Relaxed structures: HfTi3O8

In HfTi3O8, every Ti atom was replaced by Zr or Sn. Each began in the structure of HfTi3O8, and the atoms and the lattice relaxed within its symmetry.

HfSn3O8 (Cmmm), held on the lattice of HfTi3O8, relaxed in PBEsol (Quantum ESPRESSO):
{"group": "Cmmm", "cell": {"a": 6.553, "b": 6.598, "c": 6.031}, "sites": [["Hf", "2d", 0, 0, 0.5], ["O", "4i", 0, 0.3005, 0], ["O", "4j", 0, 0.3033, 0.5], ["O", "8o", 0.1996, 0, 0.2487], ["Sn", "2a", 0, 0, 0], ["Sn", "4l", 0, 0.5, 0.249]]}
